Relaxed structures from a DFT study of interstitial Mg in YOF (R-3m)

They can include metastable forms and reference structures, such as a clean host or a free molecule. Learned potentials proposed many of the starting structures, and made any amorphous part.

A periodic cell (F22MgO22Y22), relaxed in r2SCAN:
67
Lattice="7.5924 -6.5752 0 -7.5924 -2.1917 6.2998 -1.8981 -7.6711 -6.2998" pbc="T T T"
F -0.006 -8.821 -5.698
Y 3.844 -13.121 -4.574
Y -2.02 -9.802 -4.493
Y 1.993 -9.808 -4.483
O -0.008 -10.915 -4.216
O 3.806 -10.946 -4.005
O -1.887 -7.654 -3.997
O 1.896 -7.661 -4.005
O -1.896 -9.858 -2.283
O 1.893 -9.859 -2.278
O 5.679 -9.882 -2.301
O -3.782 -6.564 -2.278
O -0.003 -6.589 -2.297
O 0.014 -13.001 -2.244
O -5.576 -9.921 -2.233
Y -5.752 -7.714 -1.794
Y -0.097 -4.441 -1.816
Y -3.768 -10.996 -1.721
Y 3.779 -10.982 -1.7
Y -0.006 -10.912 -1.718
Y -1.921 -7.669 -1.698
Y 1.887 -7.662 -1.725
Y 5.643 -7.709 -1.729
F -1.912 -12.052 -0.674
F 1.913 -12.053 -0.653
F -3.777 -8.772 -0.677
F 3.775 -8.775 -0.679
F -0.01 -8.74 -0.675
F -1.883 -5.473 -0.68
F -5.782 -12.112 -0.605
F -7.596 -8.746 -0.612
F 1.894 -5.437 -0.605
F 0.09 -2.26 -0.624
Mg 1.903 -3.291 0
F -0.017 -10.967 0.649
F 1.895 -7.701 0.612
F 0.083 -4.33 0.607
F 3.691 -4.321 0.615
F -1.88 -14.24 0.676
F -3.817 -10.967 0.678
F -5.691 -7.704 0.671
F -1.919 -7.67 0.673
F 5.723 -7.686 0.654
F -3.788 -4.387 0.67
Y -1.884 -12.036 1.697
Y -7.586 -8.779 1.724
Y -3.777 -8.772 1.693
Y -5.693 -5.529 1.71
Y -1.93 -5.443 1.716
Y 0.054 -8.729 1.791
Y 3.702 -8.728 1.795
Y 1.905 -5.735 1.871
O 1.879 -10.018 2.243
O -0.124 -6.522 2.232
O 3.935 -6.527 2.231
O -1.917 -9.878 2.273
O -7.589 -6.582 2.277
O -3.802 -6.583 2.278
O -1.913 -3.285 2.294
O -3.811 -8.788 3.992
O -1.888 -5.484 4.002
O -0.144 -8.819 4.065
O -5.686 -5.53 4.219
Y -5.706 -3.037 4.427
Y -3.676 -6.641 4.486
Y 0.089 -6.619 4.503
F -1.929 -7.657 5.642

A periodic cell (F22MgO22Y22, charge +1, atomic moments summing to 0.6 μB), relaxed in r2SCAN:
67
Lattice="7.5924 -6.5752 0 -7.5924 -2.1917 6.2998 -1.8981 -7.6711 -6.2998" pbc="T T T"
F 0.002 -8.835 -5.689
Y 3.837 -13.133 -4.577
Y -2 -9.806 -4.498
Y 2.008 -9.815 -4.489
O 0.006 -10.951 -4.229
O 3.82 -10.959 -4.007
O -1.884 -7.658 -4.004
O 1.909 -7.667 -4.011
O 0.024 -13.063 -2.263
O -5.601 -9.902 -2.274
O -1.88 -9.874 -2.292
O 1.895 -9.869 -2.286
O 5.69 -9.877 -2.312
O -3.774 -6.574 -2.284
O 0.011 -6.595 -2.309
Y -5.695 -7.695 -1.763
Y -0.09 -4.448 -1.832
Y -3.769 -10.989 -1.728
Y 3.794 -10.981 -1.711
Y 0.008 -10.944 -1.724
Y -1.898 -7.677 -1.712
Y 1.9 -7.672 -1.729
Y 5.671 -7.704 -1.744
F -1.9 -12.065 -0.691
F 1.921 -12.06 -0.662
F -7.584 -8.764 -0.655
F -3.772 -8.781 -0.691
F 0.004 -8.754 -0.686
F 3.792 -8.778 -0.69
F -1.874 -5.479 -0.692
F -5.786 -12.112 -0.617
F 1.91 -5.411 -0.622
F 0.108 -2.259 -0.631
Mg 1.912 -3.298 -0.013
F -0.003 -10.969 0.642
F 1.907 -7.687 0.633
F 0.091 -4.346 0.603
F 3.721 -4.339 0.611
F -1.876 -14.252 0.669
F -3.804 -10.978 0.666
F -5.679 -7.701 0.665
F -1.899 -7.673 0.67
F 5.724 -7.691 0.655
F -3.775 -4.389 0.671
Y -1.877 -12.05 1.69
Y -7.575 -8.784 1.708
Y -3.777 -8.777 1.69
Y 0.02 -8.759 1.743
Y 3.763 -8.757 1.745
Y -5.682 -5.512 1.707
Y -1.902 -5.462 1.706
Y 1.916 -5.693 1.848
O 1.894 -9.965 2.241
O -1.903 -9.88 2.262
O -7.573 -6.585 2.265
O -3.791 -6.582 2.269
O -0.074 -6.554 2.257
O 3.906 -6.558 2.256
O -1.9 -3.295 2.285
O -3.793 -8.795 3.985
O -0.091 -8.803 4.023
O -1.878 -5.484 3.995
O -5.678 -5.506 4.197
Y -5.694 -3.091 4.432
Y -3.672 -6.649 4.474
Y 0.053 -6.602 4.534
F -1.904 -7.668 5.619

A periodic cell (F22MgO22Y22, charge +2), relaxed in r2SCAN:
67
Lattice="7.5924 -6.5752 0 -7.5924 -2.1917 6.2998 -1.8981 -7.6711 -6.2998" pbc="T T T"
F -0.016 -8.813 -5.637
Y 3.777 -13.18 -4.597
Y -1.901 -9.888 -4.589
Y 1.893 -9.89 -4.569
O 0.006 -10.992 -4.018
O 3.781 -10.985 -4.026
O -1.932 -7.706 -4.026
O 1.881 -7.695 -4.041
O -0.008 -13.202 -2.299
O -5.723 -9.9 -2.276
O -1.916 -9.886 -2.296
O 5.695 -9.881 -2.302
O -3.816 -6.624 -2.295
O -0.045 -6.635 -2.277
O 1.908 -9.87 -2.127
Y -0.113 -11.055 -1.825
Y 3.901 -11.055 -1.832
Y 1.895 -7.556 -1.842
Y -3.81 -11.002 -1.701
Y -5.718 -7.706 -1.717
Y -1.938 -7.716 -1.746
Y 5.674 -7.703 -1.72
Y -0.022 -4.414 -1.704
F -5.699 -12.081 -0.659
F -1.902 -12.078 -0.697
F -7.608 -8.798 -0.679
F -3.819 -8.799 -0.685
F -1.92 -5.502 -0.682
F 1.882 -5.498 -0.701
F -0.023 -2.231 -0.681
F 1.858 -11.928 -0.624
F 0.125 -8.964 -0.562
F 3.699 -8.831 -0.627
Mg 1.934 -9.853 -0.025
F 1.892 -7.763 0.604
F -3.883 -4.348 0.606
F -1.912 -14.262 0.679
F -3.791 -10.996 0.691
F 0.005 -11.046 0.72
F -5.711 -7.666 0.664
F -1.88 -7.713 0.654
F 5.668 -7.716 0.677
F -0.005 -4.423 0.695
F 3.782 -4.422 0.68
Y -1.889 -12.079 1.719
Y -7.645 -8.815 1.711
Y -3.798 -8.795 1.702
Y -1.899 -5.499 1.742
Y 1.892 -5.521 1.715
Y -0.119 -8.747 1.821
Y 3.901 -8.738 1.83
Y -5.728 -5.633 1.817
O 1.887 -9.88 2.069
O -1.934 -9.89 2.306
O -7.617 -6.657 2.333
O -3.786 -6.603 2.286
O -0.016 -6.597 2.304
O 3.786 -6.595 2.3
O -1.891 -3.323 2.31
O -3.794 -8.775 3.994
O -0.001 -8.821 4.026
O -5.701 -5.489 4.018
O -1.898 -5.507 4.018
Y -3.773 -6.588 4.583
Y -0.011 -6.609 4.589
Y -5.707 -3.322 4.584
F -1.903 -7.712 5.616

A periodic cell (F22MgO22Y22, charge +1, atomic moments summing to 0.6 μB), relaxed in r2SCAN:
67
Lattice="7.5924 -6.5752 0 -7.5924 -2.1917 6.2998 -1.8981 -7.6711 -6.2998" pbc="T T T"
F -0.006 -8.731 -5.585
Y 1.867 -9.852 -4.562
Y 3.796 -13.144 -4.539
Y -1.925 -9.906 -4.519
O 0.026 -10.91 -4.013
O 3.787 -10.935 -4.004
O -1.908 -7.664 -3.99
O 1.878 -7.692 -3.934
O 5.699 -9.835 -2.26
O 0.013 -6.547 -2.268
O 0.06 -13.148 -2.217
O -5.685 -9.881 -2.237
O 1.852 -9.877 -2.24
O -1.935 -9.802 -2.221
O -3.767 -6.53 -2.111
Y 3.781 -10.808 -1.797
Y -5.765 -7.737 -1.762
Y -1.792 -7.695 -1.79
Y -3.769 -11.018 -1.73
Y -0.09 -10.979 -1.748
Y 1.876 -7.67 -1.66
Y 5.728 -7.641 -1.663
Y -0.015 -4.371 -1.686
F -7.607 -8.755 -0.666
F 3.784 -8.761 -0.655
F -5.711 -12.057 -0.635
F -1.923 -12.056 -0.607
F -0.016 -8.752 -0.647
F -1.992 -5.491 -0.579
F 1.869 -5.486 -0.64
F -0.002 -2.196 -0.632
F 2.078 -12.192 -0.522
F -3.81 -8.517 -0.527
Mg -3.722 -6.504 0.054
F -1.888 -14.243 0.728
F 0.027 -10.981 0.676
F -3.807 -10.894 0.677
F -5.724 -7.696 0.74
F 1.902 -7.67 0.717
F 5.682 -7.661 0.716
F -1.931 -7.576 0.674
F -3.791 -4.44 0.673
F -0.008 -4.391 0.671
F 3.784 -4.4 0.706
Y -1.895 -12.048 1.745
Y -7.593 -8.756 1.748
Y 0.006 -8.775 1.774
Y 3.776 -8.751 1.757
Y 1.859 -5.439 1.799
Y -3.815 -8.877 1.864
Y -5.803 -5.423 1.858
Y -1.705 -5.378 1.911
O -3.818 -6.577 2.111
O -1.888 -9.865 2.328
O 1.89 -9.852 2.347
O 0.041 -6.661 2.327
O -7.627 -6.561 2.346
O 3.808 -6.56 2.331
O -1.975 -3.224 2.302
O -3.797 -8.757 4.069
O 0.001 -8.767 4.062
O -5.703 -5.489 4.063
O -1.996 -5.542 4.093
Y -3.833 -6.593 4.637
Y -0.004 -6.53 4.595
Y -5.698 -3.276 4.636
F -1.891 -7.666 5.686

A periodic cell (F22MgO22Y22), relaxed in r2SCAN:
67
Lattice="7.5924 -6.5752 0 -7.5924 -2.1917 6.2998 -1.8981 -7.6711 -6.2998" pbc="T T T"
F -0.003 -8.767 -5.633
Y 3.801 -13.208 -4.57
Y -1.883 -9.863 -4.619
Y 1.949 -9.819 -4.51
O 3.772 -11.113 -4.051
O 1.786 -7.61 -4.074
O -0.035 -10.971 -4.033
O -1.883 -7.682 -4.049
O -0.01 -13.152 -2.285
O -5.693 -9.876 -2.301
O -1.932 -9.865 -2.298
O 0.023 -6.56 -2.314
O 1.746 -9.919 -2.241
O 5.804 -9.922 -2.214
O -3.769 -6.675 -2.148
Y 3.776 -10.697 -1.869
Y -5.798 -7.73 -1.816
Y -1.75 -7.724 -1.848
Y 1.99 -7.708 -1.805
Y 5.636 -7.712 -1.8
Y -3.816 -10.959 -1.73
Y -0.077 -10.977 -1.741
Y 0.04 -4.407 -1.73
F -1.938 -12.061 -0.698
F -5.702 -12.023 -0.678
F -7.626 -8.795 -0.73
F -0.013 -8.751 -0.687
F 1.888 -5.477 -0.668
F 0.033 -2.194 -0.687
F 2.139 -12.123 -0.61
F 3.779 -8.713 -0.625
F -2.035 -5.567 -0.609
F -3.879 -8.659 -0.532
Mg -3.742 -6.611 -0.051
F -3.797 -10.984 0.605
F 0.058 -10.993 0.604
F -5.82 -7.6 0.589
F -1.951 -7.646 0.596
F -3.744 -4.334 0.646
F -1.884 -14.233 0.668
F 1.903 -7.66 0.676
F 5.698 -7.711 0.67
F -0.041 -4.399 0.658
F 3.774 -4.379 0.652
Y 3.799 -8.78 1.718
Y -7.61 -8.712 1.692
Y 0.043 -8.73 1.71
Y 1.903 -5.462 1.703
Y -1.995 -12.028 1.798
Y -5.813 -5.429 1.778
Y -1.818 -5.413 1.807
Y -3.773 -9.033 1.872
O -3.821 -6.562 1.975
O -1.748 -9.839 2.218
O 1.899 -9.848 2.297
O 3.786 -6.576 2.27
O -7.623 -6.545 2.312
O 0.003 -6.55 2.301
O -1.884 -3.272 2.309
O -0.007 -8.758 4.001
O -3.773 -8.603 4.043
O -5.669 -5.485 4
O -1.935 -5.484 4.007
Y -0.024 -6.602 4.593
Y -3.806 -6.535 4.621
Y -5.724 -3.283 4.583
F -1.882 -7.666 5.657

A periodic cell (F44MgO44Y44, charge +2), relaxed in r2SCAN:
133
Lattice="-1.8981 -1.0959 12.5995 -11.3886 2.1917 -6.2998 3.7962 -10.9587 -6.2998" pbc="T T T"
O -7.597 -8.771 -10.319
O -5.7 -7.692 -8.604
O -7.592 -4.386 -8.393
Y -5.578 -5.551 -8.13
Y -7.599 -8.791 -8.042
Y -3.787 -8.779 -8.027
F -1.898 -9.861 -6.978
F -3.813 -6.568 -6.981
F -7.596 -6.476 -6.924
F -9.398 -3.336 -6.926
Mg -7.585 -4.386 -6.302
F -9.409 -5.429 -5.675
F -5.781 -5.436 -5.678
F -7.6 -2.276 -5.666
F -7.598 -8.751 -5.619
F -3.799 -8.763 -5.611
F 0.003 -8.757 -5.605
F -1.906 -5.481 -5.617
F -9.488 1.096 -5.623
Y -1.892 -9.858 -4.559
Y 1.891 -9.884 -4.59
Y -3.782 -6.589 -4.555
Y -0.021 -6.562 -4.587
Y -7.591 0.022 -4.558
Y -7.599 -6.714 -4.471
Y -9.608 -3.217 -4.473
Y -5.576 -3.217 -4.471
O -7.591 -4.382 -4.215
O -5.684 -7.68 -3.99
O -1.905 -7.663 -4.005
O 1.911 -7.66 -4.018
O -3.785 -4.396 -3.996
O -9.491 -1.075 -3.993
O -5.696 -1.077 -3.994
O -5.692 -9.867 -2.281
O -1.891 -9.855 -2.284
O 1.899 -9.88 -2.303
O -7.601 -6.556 -2.277
O -3.799 -6.578 -2.28
O -0.016 -6.56 -2.302
O -9.472 -3.3 -2.278
O -5.712 -3.297 -2.279
O -1.895 -3.294 -2.294
O -11.387 0.005 -2.29
O -7.591 0.003 -2.281
O -3.799 0.006 -2.288
Y 1.777 -7.738 -1.825
Y -9.52 -7.679 -1.709
Y -5.68 -7.682 -1.705
Y -1.913 -7.669 -1.726
Y -7.592 -4.384 -1.714
Y -3.78 -4.396 -1.711
Y -0.019 -4.368 -1.745
Y -9.488 -1.074 -1.709
Y -5.691 -1.073 -1.708
Y -1.909 -1.099 -1.74
F -7.602 -8.761 -0.691
F -3.798 -8.763 -0.679
F 0.012 -8.757 -0.678
F -9.494 -5.479 -0.658
F -5.694 -5.48 -0.687
F -1.895 -5.476 -0.681
F -7.59 -2.189 -0.686
F -3.802 -2.201 -0.694
F -0.001 -2.195 -0.689
F -9.496 1.094 -0.677
F -0.006 -10.951 0.687
F -9.497 -7.672 0.689
F -5.705 -7.669 0.691
F -1.898 -7.67 0.69
F -7.591 -4.382 0.662
F -3.796 -4.389 0.683
F 0.016 -4.393 0.678
F -9.485 -1.102 0.694
F -5.693 -1.092 0.684
F -1.902 -1.098 0.678
Y -7.599 -8.79 1.708
Y -3.803 -8.763 1.743
Y -0.023 -8.774 1.747
Y -9.494 -5.478 1.719
Y -5.681 -5.466 1.708
Y -1.915 -5.482 1.737
Y -11.406 -2.18 1.706
Y -7.566 -2.182 1.711
Y -3.79 -2.191 1.724
Y -0.013 -2.181 1.727
Y -9.479 1.077 1.743
O -5.701 -9.868 2.291
O -1.9 -9.854 2.298
O 1.876 -9.869 2.305
O -7.61 -6.565 2.277
O -3.802 -6.57 2.29
O -0.013 -6.584 2.307
O -9.487 -3.304 2.279
O -5.69 -3.287 2.278
O -1.893 -3.292 2.285
O -11.395 0.006 2.282
O -7.585 -0.001 2.294
O -3.796 -0.005 2.29
O -3.804 -8.763 4.015
O -0.006 -8.765 4.023
O -5.687 -5.467 3.997
O -1.896 -5.483 4.013
O -11.404 -2.182 3.991
O -7.573 -2.187 3.997
O -3.797 -2.199 4.002
Y -9.49 -3.149 4.473
Y -1.907 -9.862 4.575
Y -3.782 -6.572 4.565
Y -0.016 -6.587 4.592
Y -5.672 -3.276 4.553
Y -1.895 -3.291 4.558
Y -11.404 0.02 4.557
Y -7.577 0.016 4.57
Y -3.805 -0.018 4.564
F -0.005 -10.96 5.617
F -1.903 -7.665 5.618
F -3.799 -4.382 5.612
F 0.009 -4.384 5.608
F -9.489 -1.109 5.616
F -5.69 -1.101 5.614
F -1.902 -1.096 5.612
F -7.696 -4.436 5.685
F -0.004 -6.573 6.989
F -5.713 -3.298 6.974
F -1.899 -3.29 6.978
F -7.593 0.002 6.988
Y -3.786 -4.384 8.025
Y -5.689 -1.075 8.036
Y -1.917 -1.111 8.03
O -1.9 -5.474 8.58
O -3.807 -2.199 8.583
O -1.91 -1.095 10.307

A periodic cell (F44MgO44Y44), relaxed in r2SCAN:
133
Lattice="-1.8981 -1.0959 12.5995 -11.3886 2.1917 -6.2998 3.7962 -10.9587 -6.2998" pbc="T T T"
O -7.599 -8.776 -10.312
O -5.7 -7.7 -8.608
O -7.599 -4.415 -8.41
Y -5.598 -5.548 -8.134
Y -7.593 -8.79 -8.023
Y -3.797 -8.779 -8.012
F -1.89 -9.861 -6.985
F -3.812 -6.566 -6.996
F -7.59 -6.486 -6.934
F -9.401 -3.343 -6.907
Mg -7.598 -4.315 -6.346
F -5.775 -5.464 -5.672
F -9.392 -5.428 -5.68
F -7.589 -2.253 -5.667
F 0.014 -8.755 -5.623
F -7.608 -8.732 -5.638
F -3.79 -8.745 -5.634
F -1.915 -5.493 -5.631
F -9.496 1.097 -5.617
Y 1.894 -9.891 -4.582
Y -1.865 -9.846 -4.559
Y -3.796 -6.608 -4.561
Y -0.016 -6.543 -4.584
Y -7.573 -6.704 -4.491
Y -9.597 -3.219 -4.479
Y -5.58 -3.221 -4.484
Y -7.587 0.02 -4.549
O -7.585 -4.366 -4.238
O -5.682 -7.683 -3.994
O -1.9 -7.657 -4.008
O 1.887 -7.68 -4.023
O -3.786 -4.399 -4.006
O -9.491 -1.076 -3.996
O -5.692 -1.079 -3.988
O -1.884 -9.856 -2.277
O 1.899 -9.888 -2.296
O -3.783 -6.574 -2.289
O -0.017 -6.58 -2.296
O -7.602 -6.533 -2.282
O -9.467 -3.303 -2.277
O -5.707 -3.3 -2.283
O -1.912 -3.29 -2.301
O -11.386 0.005 -2.29
O -7.589 0.003 -2.274
O -3.799 0.001 -2.285
O -5.683 -9.759 -2.233
Y 1.79 -7.739 -1.826
Y -9.502 -7.697 -1.718
Y -5.677 -7.652 -1.71
Y -1.916 -7.694 -1.727
Y -7.587 -4.374 -1.696
Y -3.777 -4.399 -1.724
Y -0.046 -4.387 -1.745
Y -9.487 -1.074 -1.712
Y -5.692 -1.083 -1.692
Y -1.887 -1.097 -1.742
F 0.023 -8.761 -0.664
F -7.607 -8.743 -0.684
F -3.779 -8.745 -0.66
F -9.498 -5.49 -0.656
F -5.67 -5.469 -0.687
F -1.91 -5.487 -0.669
F -7.587 -2.19 -0.686
F -3.795 -2.21 -0.696
F -0.035 -2.197 -0.661
F -9.497 1.095 -0.678
F -7.57 -4.407 0.641
F -9.483 -1.102 0.616
F -0.008 -10.931 0.694
F -9.504 -7.697 0.685
F -5.699 -7.668 0.694
F -1.876 -7.67 0.7
F -3.784 -4.39 0.685
F 0.007 -4.406 0.689
F -5.67 -1.097 0.673
F -1.914 -1.093 0.684
Y -7.596 -8.803 1.696
Y -3.801 -8.771 1.726
Y -9.499 -5.515 1.731
Y -5.686 -5.453 1.711
Y -1.91 -5.484 1.743
Y -3.807 -2.196 1.728
Y -0.011 -2.178 1.715
Y -0.018 -8.771 1.755
Y -11.31 -2.132 1.782
Y -7.659 -2.134 1.789
Y -9.476 0.974 1.808
O -9.484 -3.423 2.223
O -11.482 0.068 2.234
O -7.488 0.057 2.245
O -5.698 -9.869 2.293
O -1.897 -9.853 2.301
O 1.883 -9.847 2.304
O -7.595 -6.585 2.268
O -3.795 -6.577 2.284
O 0 -6.585 2.315
O -5.682 -3.295 2.275
O -1.887 -3.294 2.285
O -3.783 -0.009 2.295
O -3.808 -8.771 4.01
O -0.005 -8.767 4.029
O -5.684 -5.487 3.991
O -1.894 -5.487 4.012
O -3.772 -2.201 4.002
O -11.517 -2.234 4.052
O -7.46 -2.246 4.065
Y -9.492 -3.02 4.414
Y -11.314 -0.034 4.497
Y -7.661 -0.045 4.507
Y -1.905 -9.868 4.571
Y -3.785 -6.583 4.557
Y -0.013 -6.584 4.61
Y -5.638 -3.296 4.552
Y -1.88 -3.294 4.572
Y -3.822 -0.021 4.568
F -0.008 -10.964 5.618
F -1.915 -7.673 5.604
F -3.787 -4.405 5.613
F 0.013 -4.388 5.603
F -5.655 -1.104 5.638
F -1.908 -1.095 5.614
F -7.69 -4.474 5.699
F -9.489 -1.083 5.708
F -0.026 -6.591 6.975
F -5.707 -3.304 6.975
F -1.911 -3.293 6.969
F -7.582 0.001 6.994
Y -3.765 -4.391 8.021
Y -5.693 -1.075 8.027
Y -1.936 -1.093 8.031
O -1.91 -5.483 8.578
O -3.821 -2.204 8.58
O -1.912 -1.094 10.31

A periodic cell (F44MgO44Y44), relaxed in r2SCAN:
133
Lattice="-1.8981 -1.0959 12.5995 -11.3886 2.1917 -6.2998 3.7962 -10.9587 -6.2998" pbc="T T T"
O -7.607 -8.763 -10.297
O -5.698 -7.671 -8.569
O -7.59 -4.394 -8.574
Y -3.724 -8.842 -8.073
Y -7.573 -8.77 -8.021
Y -5.691 -5.517 -8
F -7.592 -6.578 -6.971
F -9.502 -3.295 -6.988
F -1.903 -9.873 -6.902
F -3.815 -6.562 -6.925
F -7.594 -8.761 -5.595
F -3.795 -8.779 -5.592
F -0.005 -8.772 -5.603
F -9.478 -5.484 -5.627
F -5.709 -5.502 -5.594
F -1.892 -5.48 -5.628
F -7.596 -2.226 -5.627
F -9.527 1.095 -5.633
Y -1.894 -9.898 -4.574
Y 1.888 -9.868 -4.564
Y -7.608 -6.573 -4.567
Y -3.792 -6.602 -4.58
Y 0.019 -6.573 -4.602
Y -9.469 -3.276 -4.566
Y -5.705 -3.329 -4.571
Y -7.516 0.019 -4.494
O -5.688 -7.678 -4.011
O -1.901 -7.673 -4.018
O 1.896 -7.672 -4.002
O -7.608 -4.399 -4.002
O -3.781 -4.438 -3.997
O -5.687 -1.227 -4.046
O -9.504 -1.116 -4.017
O -5.683 -9.891 -2.299
O -1.898 -9.892 -2.291
O 1.897 -9.863 -2.277
O -7.592 -6.561 -2.275
O 0.006 -6.57 -2.297
O -9.487 -3.313 -2.284
O -5.708 -3.314 -2.281
O -1.874 -3.317 -2.292
O -11.387 0.005 -2.284
O -7.693 -0.078 -2.231
O -3.695 -0.076 -2.222
O -3.797 -6.63 -2.093
Y -5.807 -7.752 -1.814
Y -1.783 -7.748 -1.817
Y -3.802 -4.275 -1.789
Y -5.698 -0.989 -1.794
Y -9.521 -7.672 -1.714
Y 1.918 -7.679 -1.731
Y -7.605 -4.358 -1.73
Y 0.028 -4.386 -1.746
Y -9.523 -1.126 -1.729
Y -1.854 -1.109 -1.719
F -7.581 -8.764 -0.68
F 0.002 -8.762 -0.691
F -9.481 -5.474 -0.661
F -3.777 -2.227 -0.666
F 0.016 -2.228 -0.69
F -9.506 1.092 -0.659
F -3.794 -8.698 -0.596
F -5.528 -5.554 -0.579
F -2.056 -5.538 -0.601
F -7.604 -2.233 -0.647
Mg -3.799 -6.719 0.059
F -5.618 -7.636 0.637
F -1.955 -7.621 0.608
F 0.05 -10.96 0.671
F -9.486 -7.654 0.696
F -7.555 -4.419 0.686
F -3.796 -4.403 0.702
F -0.03 -4.407 0.658
F -9.499 -1.11 0.693
F -5.679 -1.11 0.693
F -1.886 -1.106 0.694
Y 0.048 -8.766 1.75
Y -11.375 -2.197 1.736
Y -7.587 -2.19 1.723
Y -3.789 -2.187 1.735
Y 0.032 -2.176 1.741
Y -9.491 1.068 1.7
Y -7.633 -8.76 1.753
Y -9.496 -5.482 1.752
Y -5.776 -5.416 1.845
Y -1.796 -5.415 1.827
Y -3.799 -9.067 1.907
O -3.786 -6.56 2.099
O 1.918 -9.864 2.314
O -5.833 -9.842 2.256
O -1.763 -9.829 2.252
O -7.596 -6.568 2.322
O 0.02 -6.574 2.303
O -9.467 -3.298 2.297
O -5.699 -3.266 2.329
O -1.88 -3.266 2.314
O -11.379 -0.011 2.298
O -7.592 -0.018 2.284
O -3.792 -0.009 2.302
O 0.01 -8.769 4.027
O -5.679 -5.478 4.043
O -1.892 -5.479 4.024
O -11.383 -2.213 4.004
O -7.587 -2.196 4.025
O -3.787 -2.195 4.019
O -3.799 -8.637 4.091
Y -1.974 -9.934 4.526
Y 0.012 -6.614 4.587
Y -3.784 -6.546 4.583
Y -9.479 -3.297 4.585
Y -5.684 -3.263 4.617
Y -1.886 -3.265 4.591
Y -11.382 -0.029 4.583
Y -7.594 -0.039 4.558
Y -3.776 -0.027 4.594
F 0.026 -10.962 5.641
F -1.869 -7.651 5.638
F -7.583 -4.402 5.615
F -3.768 -4.367 5.626
F -0.014 -4.405 5.628
F -9.5 -1.111 5.615
F -5.679 -1.107 5.631
F -1.878 -1.109 5.618
F -7.593 -0.032 6.901
F 0.023 -6.58 7.007
F -5.673 -3.334 6.992
F -1.882 -3.288 6.998
Y -3.783 -4.37 8.03
Y -1.906 -1.102 8.05
Y -5.765 -1.074 8.115
O -1.887 -5.488 8.58
O -3.779 -2.208 8.601
O -1.868 -1.095 10.325

A periodic cell (F22MgO22Y22, charge +1, net moment 1 μB), relaxed in HSE06:
67
Lattice="7.5924 -6.5752 0 -7.5924 -2.1917 6.2998 -1.8981 -7.6711 -6.2998" pbc="T T T"
F 0.002 -8.83 -5.684
Y 3.839 -13.134 -4.565
Y -2.001 -9.806 -4.494
Y 2.008 -9.815 -4.485
O 0.006 -10.947 -4.23
O 3.818 -10.96 -4.001
O -1.884 -7.661 -3.997
O 1.909 -7.67 -4.007
O 0.024 -13.064 -2.274
O -5.606 -9.901 -2.281
O -1.877 -9.875 -2.298
O 1.892 -9.873 -2.292
O 5.693 -9.876 -2.317
O -3.773 -6.573 -2.287
O 0.011 -6.593 -2.313
Y -5.69 -7.697 -1.769
Y 5.668 -7.702 -1.756
Y -0.091 -4.447 -1.836
Y -3.768 -10.988 -1.739
Y 3.798 -10.982 -1.72
Y 0.006 -10.945 -1.73
Y -1.898 -7.676 -1.72
Y 1.901 -7.674 -1.741
F -1.899 -12.063 -0.694
F 1.922 -12.059 -0.666
F -7.584 -8.762 -0.657
F -3.769 -8.782 -0.696
F 0.004 -8.757 -0.694
F 3.792 -8.779 -0.699
F -1.873 -5.479 -0.696
F -5.782 -12.113 -0.619
F 1.911 -5.417 -0.628
F 0.107 -2.258 -0.634
Mg 1.911 -3.298 -0.013
F -0.004 -10.971 0.646
F 1.908 -7.689 0.634
F 0.089 -4.346 0.604
F 3.722 -4.339 0.614
F -1.876 -14.25 0.678
F -3.805 -10.977 0.671
F -5.679 -7.698 0.673
F -1.903 -7.672 0.675
F 5.725 -7.691 0.656
F -3.774 -4.391 0.675
Y -1.881 -12.048 1.701
Y -7.576 -8.783 1.72
Y -3.777 -8.778 1.698
Y 0.015 -8.757 1.749
Y -5.68 -5.51 1.714
Y -1.903 -5.463 1.716
Y 3.766 -8.758 1.752
Y 1.916 -5.691 1.847
O 1.894 -9.964 2.252
O -1.904 -9.881 2.265
O -7.569 -6.582 2.271
O -3.794 -6.581 2.275
O -0.069 -6.555 2.264
O 3.903 -6.56 2.264
O -1.897 -3.296 2.29
O -3.793 -8.792 3.979
O -0.088 -8.801 4.015
O -1.881 -5.483 3.99
O -5.679 -5.511 4.197
Y -5.693 -3.092 4.432
Y -3.671 -6.648 4.47
Y 0.049 -6.601 4.528
F -1.906 -7.667 5.618

A periodic cell (F22MgO22Y22, charge +2), relaxed in DD-RSH-CAM:
67
Lattice="7.5924 -6.5752 0 -7.5924 -2.1917 6.2998 -1.8981 -7.6711 -6.2998" pbc="T T T"
F -0.007 -8.852 -5.682
Y 3.816 -13.147 -4.556
Y -1.992 -9.801 -4.494
Y 2.015 -9.811 -4.483
O 0.011 -10.966 -4.251
O 3.814 -10.969 -3.999
O -1.895 -7.661 -3.997
O 1.909 -7.671 -4.002
O 0.019 -13.137 -2.296
O -5.673 -9.869 -2.315
O -1.874 -9.886 -2.303
O 1.884 -9.879 -2.294
O 5.696 -9.869 -2.319
O -3.777 -6.576 -2.29
O 0.011 -6.592 -2.317
Y 5.692 -7.693 -1.765
Y -0.095 -4.45 -1.836
Y -3.788 -10.971 -1.742
Y 0.006 -10.969 -1.73
Y 3.804 -10.973 -1.724
Y -5.648 -7.672 -1.73
Y -1.885 -7.677 -1.728
Y 1.902 -7.677 -1.734
F -1.899 -12.064 -0.703
F 1.916 -12.061 -0.668
F -7.586 -8.777 -0.713
F -3.775 -8.787 -0.704
F 0.007 -8.765 -0.698
F 3.799 -8.775 -0.703
F -1.873 -5.479 -0.7
F -5.8 -12.111 -0.61
F 1.911 -5.387 -0.627
F 0.11 -2.259 -0.63
Mg 1.92 -3.299 -0.014
F 0.003 -10.969 0.65
F 0.097 -4.346 0.606
F 3.717 -4.342 0.602
F -1.883 -14.256 0.683
F -3.805 -10.979 0.672
F -5.681 -7.691 0.677
F -1.895 -7.668 0.683
F 1.909 -7.672 0.688
F 5.717 -7.686 0.673
F -3.774 -4.391 0.685
Y -1.886 -12.057 1.705
Y -7.577 -8.781 1.714
Y -3.79 -8.778 1.706
Y -0.029 -8.782 1.71
Y 3.817 -8.784 1.709
Y -5.68 -5.486 1.717
Y -1.881 -5.479 1.717
Y 1.914 -5.619 1.819
O -1.901 -9.879 2.268
O 1.898 -9.888 2.275
O -7.561 -6.576 2.274
O -3.795 -6.572 2.278
O -0.002 -6.587 2.298
O 3.83 -6.592 2.298
O -1.893 -3.299 2.293
O -3.783 -8.792 3.979
O -0.016 -8.77 3.982
O -1.886 -5.479 3.986
O -5.68 -5.49 4.215
Y -3.678 -6.654 4.466
Y -5.693 -3.164 4.461
Y -0.001 -6.575 4.57
F -1.896 -7.671 5.598
